Relaxed structures: MgSe

Biaxial strain was applied to MgSe in the (10-10) plane. Positive strain is tensile. The atoms and the rest of the lattice relaxed, so that the only stress is the imposed one.

MgSe (P63mc), relaxed in SOGGA11 (VASP):
{"group": "P6_3mc", "cell": {"a": 4.354, "c": 6.677}, "sites": [["Mg", "2b", "1/3", "2/3", 0.9933], ["Se", "2b", "1/3", "2/3", 0.3851]]}

MgSe (P63mc), relaxed in WC (GPAW):
{"group": "P6_3mc", "cell": {"a": 4.223, "c": 6.786}, "sites": [["Mg", "2b", "1/3", "2/3", 0.9993], ["Se", "2b", "1/3", "2/3", 0.3791]]}

MgSe (P63mc), relaxed in LDA (SIESTA):
{"group": "P6_3mc", "cell": {"a": 4.204, "c": 6.754}, "sites": [["Mg", "2b", "1/3", "2/3", 0.9992], ["Se", "2b", "1/3", "2/3", 0.3792]]}

MgSe (P63mc), -2.4% biaxial strain in the (10-10) plane, relaxed in r2SCAN (VASP):
{"group": "Cmc2_1", "cell": {"a": 4.115, "b": 7.484, "c": 6.642}, "sites": [["Mg", "4a", 0, 0.3332, 0.003], ["Se", "4a", 0, 0.3401, 0.6186]]}

MgSe (P63mc), -2.4% biaxial strain in the (10-10) plane, relaxed in PBEsol (VASP):
{"group": "Cmc2_1", "cell": {"a": 4.118, "b": 7.505, "c": 6.619}, "sites": [["Mg", "4a", 0, 0.3327, 0.0038], ["Se", "4a", 0, 0.3409, 0.6178]]}

MgSe (P63mc), -2.4% biaxial strain in the (10-10) plane, relaxed in SOGGA11 (VASP):
{"group": "Cmc2_1", "cell": {"a": 4.25, "b": 7.72, "c": 6.516}, "sites": [["Mg", "4a", 0, 0.3326, 0.0103], ["Se", "4a", 0, 0.3399, 0.6113]]}

MgSe (P63mc), -2.4% biaxial strain in the (10-10) plane, relaxed in WC (GPAW):
{"group": "Cmc2_1", "cell": {"a": 4.122, "b": 7.514, "c": 6.623}, "sites": [["Mg", "4a", 0, 0.3328, 0.0039], ["Se", "4a", 0, 0.3409, 0.6177]]}

MgSe (P63mc), -2.4% biaxial strain in the (10-10) plane, relaxed in LDA (SIESTA):
{"group": "Cmc2_1", "cell": {"a": 4.104, "b": 7.474, "c": 6.592}, "sites": [["Mg", "4a", 0, 0.3327, 0.0039], ["Se", "4a", 0, 0.3409, 0.6177]]}

MgSe (P63mc), -1.2% biaxial strain in the (10-10) plane, relaxed in r2SCAN (VASP):
{"group": "Cmc2_1", "cell": {"a": 4.165, "b": 7.392, "c": 6.724}, "sites": [["Mg", "4a", 0, 0.3331, 0.0015], ["Se", "4a", 0, 0.3369, 0.6201]]}

MgSe (P63mc), -1.2% biaxial strain in the (10-10) plane, relaxed in PBEsol (VASP):
{"group": "Cmc2_1", "cell": {"a": 4.169, "b": 7.406, "c": 6.701}, "sites": [["Mg", "4a", 0, 0.3331, 0.0022], ["Se", "4a", 0, 0.3371, 0.6194]]}

MgSe (P63mc), -1.2% biaxial strain in the (10-10) plane, relaxed in SOGGA11 (VASP):
{"group": "Cmc2_1", "cell": {"a": 4.302, "b": 7.628, "c": 6.596}, "sites": [["Mg", "4a", 0, 0.3331, 0.0084], ["Se", "4a", 0, 0.3365, 0.6132]]}

MgSe (P63mc), -1.2% biaxial strain in the (10-10) plane, relaxed in WC (GPAW):
{"group": "Cmc2_1", "cell": {"a": 4.173, "b": 7.414, "c": 6.704}, "sites": [["Mg", "4a", 0, 0.3329, 0.0023], ["Se", "4a", 0, 0.3373, 0.6193]]}

MgSe (P63mc), -1.2% biaxial strain in the (10-10) plane, relaxed in LDA (SIESTA):
{"group": "Cmc2_1", "cell": {"a": 4.154, "b": 7.379, "c": 6.673}, "sites": [["Mg", "4a", 0, 0.3327, 0.0023], ["Se", "4a", 0, 0.3375, 0.6193]]}

MgSe (P63mc), +1.2% biaxial strain in the (10-10) plane, relaxed in r2SCAN (VASP):
{"group": "Cmc2_1", "cell": {"a": 4.266, "b": 7.215, "c": 6.887}, "sites": [["Mg", "4a", 0, 0.3334, 0.9989], ["Se", "4a", 0, 0.3299, 0.6227]]}

MgSe (P63mc), +1.2% biaxial strain in the (10-10) plane, relaxed in PBEsol (VASP):
{"group": "Cmc2_1", "cell": {"a": 4.27, "b": 7.212, "c": 6.863}, "sites": [["Mg", "4a", 0, 0.3337, 0.5007], ["Se", "4a", 0, 0.3294, 0.8777]]}

MgSe (P63mc), +1.2% biaxial strain in the (10-10) plane, relaxed in SOGGA11 (VASP):
{"group": "Cmc2_1", "cell": {"a": 4.407, "b": 7.455, "c": 6.756}, "sites": [["Mg", "4a", 0, 0.3338, 0.4949], ["Se", "4a", 0, 0.3299, 0.8835]]}

MgSe (P63mc), +1.2% biaxial strain in the (10-10) plane, relaxed in WC (GPAW):
{"group": "Cmc2_1", "cell": {"a": 4.274, "b": 7.218, "c": 6.867}, "sites": [["Mg", "4a", 0, 0.3337, 0.5006], ["Se", "4a", 0, 0.3293, 0.8778]]}

MgSe (P63mc), +1.2% biaxial strain in the (10-10) plane, relaxed in LDA (SIESTA):
{"group": "Cmc2_1", "cell": {"a": 4.255, "b": 7.186, "c": 6.835}, "sites": [["Mg", "4a", 0, 0.3336, 0.5006], ["Se", "4a", 0, 0.3294, 0.8778]]}

MgSe (P63mc), +2.4% biaxial strain in the (10-10) plane, relaxed in r2SCAN (VASP):
{"group": "Cmc2_1", "cell": {"a": 4.317, "b": 7.13, "c": 6.969}, "sites": [["Mg", "4a", 0, 0.3335, 0.9979], ["Se", "4a", 0, 0.3265, 0.6237]]}

MgSe (P63mc), +2.4% biaxial strain in the (10-10) plane, relaxed in PBEsol (VASP):
{"group": "Cmc2_1", "cell": {"a": 4.321, "b": 7.117, "c": 6.945}, "sites": [["Mg", "4a", 0, 0.3339, 0.5019], ["Se", "4a", 0, 0.3254, 0.8765]]}

MgSe (P63mc), +2.4% biaxial strain in the (10-10) plane, relaxed in SOGGA11 (VASP):
{"group": "Cmc2_1", "cell": {"a": 4.459, "b": 7.37, "c": 6.836}, "sites": [["Mg", "4a", 0, 0.335, 0.4964], ["Se", "4a", 0, 0.3259, 0.882]]}

MgSe (P63mc), +2.4% biaxial strain in the (10-10) plane, relaxed in WC (GPAW):
{"group": "Cmc2_1", "cell": {"a": 4.325, "b": 7.122, "c": 6.948}, "sites": [["Mg", "4a", 0, 0.334, 0.9981], ["Se", "4a", 0, 0.3253, 0.6235]]}

MgSe (P63mc), +2.4% biaxial strain in the (10-10) plane, relaxed in LDA (SIESTA):
{"group": "Cmc2_1", "cell": {"a": 4.305, "b": 7.089, "c": 6.916}, "sites": [["Mg", "4a", 0, 0.3338, 0.9982], ["Se", "4a", 0, 0.3253, 0.6234]]}

MgSe (P63mc), +2.4% biaxial strain in the (10-10) plane, other dimensions held, relaxed in r2SCAN (VASP):
{"group": "Cmc2_1", "cell": {"a": 4.317, "b": 7.302, "c": 6.969}, "sites": [["Mg", "4a", 0, 0.3334, 0.999], ["Se", "4a", 0, 0.3302, 0.6226]]}

MgSe (P63mc), +2.4% biaxial strain in the (10-10) plane, other dimensions held, relaxed in PBEsol (VASP):
{"group": "Cmc2_1", "cell": {"a": 4.321, "b": 7.308, "c": 6.945}, "sites": [["Mg", "4a", 0, 0.3336, 0.5006], ["Se", "4a", 0, 0.3299, 0.8778]]}

MgSe (P63mc), +2.4% biaxial strain in the (10-10) plane, other dimensions held, relaxed in SOGGA11 (VASP):
{"group": "Cmc2_1", "cell": {"a": 4.459, "b": 7.543, "c": 6.836}, "sites": [["Mg", "4a", 0, 0.3342, 0.4954], ["Se", "4a", 0, 0.3299, 0.883]]}

MgSe (P63mc), +2.4% biaxial strain in the (10-10) plane, other dimensions held, relaxed in WC (GPAW):
{"group": "Cmc2_1", "cell": {"a": 4.325, "b": 7.315, "c": 6.948}, "sites": [["Mg", "4a", 0, 0.3335, 0.9995], ["Se", "4a", 0, 0.33, 0.6221]]}

MgSe (P63mc), +2.4% biaxial strain in the (10-10) plane, other dimensions held, relaxed in LDA (SIESTA):
{"group": "Cmc2_1", "cell": {"a": 4.305, "b": 7.282, "c": 6.916}, "sites": [["Mg", "4a", 0, 0.3334, 0.9995], ["Se", "4a", 0, 0.33, 0.6221]]}
